Relaxed structures: NbAs

Films of NbAs with (110) faces were cut to different thicknesses. Each has the bulk's composition, and bare surfaces. The in-plane lattice was held at the bulk's, and all atoms relaxed.

The (110) surface of NbAs (I41md), 4.9 Å film, relaxed in PBEsol (GPAW):
8
Lattice="6.2857 0 0 -1.8809 4.4842 0 0 0 16.6491" pbc="T T F"
As 4.029 0.206 6.337
Nb 2.397 2.142 7.12
As -0.141 2.794 7.126
Nb 6.171 0.084 7.812
Nb 3.028 0.084 8.837
Nb -0.745 2.142 9.529
As 3.002 2.794 9.523
As 0.886 0.206 10.312

The (110) surface of NbAs (I41md), 6.1 Å film, relaxed in PBEsol (GPAW):
10
Lattice="6.2857 0 0 -1.8809 4.4842 0 0 0 17.8655" pbc="T T F"
As 4.094 0.367 6.432
Nb 2.229 2.227 6.673
As -0.152 2.669 7.465
Nb -0.031 0.079 7.919
As 3.069 2.605 8.933
Nb 1.248 4.478 8.933
Nb -0.906 2.165 9.947
As 0.857 0.263 10.401
Nb 2.21 2.272 11.193
As 4.072 0.421 11.433

The (110) surface of NbAs (I41md), 7.3 Å film, relaxed in PBEsol (GPAW):
12
Lattice="6.2857 0 0 -1.8809 4.4842 0 0 0 19.0819" pbc="T T F"
As 4.03 0.312 6.374
Nb 2.289 2.2 6.744
As -0.132 2.619 7.534
Nb 6.239 0.02 7.758
Nb 3.166 0.02 8.928
As 3.095 2.667 9.019
As 0.892 0.425 10.063
Nb -0.917 2.262 10.154
Nb 2.156 2.262 11.324
As 3.951 0.377 11.548
Nb -1.795 4.442 12.338
As -0.054 2.554 12.708

The (110) surface of NbAs (I41md), 8.5 Å film, relaxed in PBEsol (GPAW):
14
Lattice="6.2857 0 0 -1.8809 4.4842 0 0 0 20.2983" pbc="T T F"
As 4.096 0.314 6.374
Nb 2.28 2.179 6.755
As -0.151 2.577 7.547
Nb 4.376 4.477 7.808
Nb 1.249 4.471 8.841
As 3.078 2.635 9.043
As 0.925 0.388 10.149
Nb -0.88 2.268 10.149
As 4.037 0.349 11.255
Nb 2.184 2.242 11.457
Nb 4.38 4.469 12.491
As -0.148 2.571 12.752
Nb 3.152 0.1 13.543
As 3.094 2.702 13.924
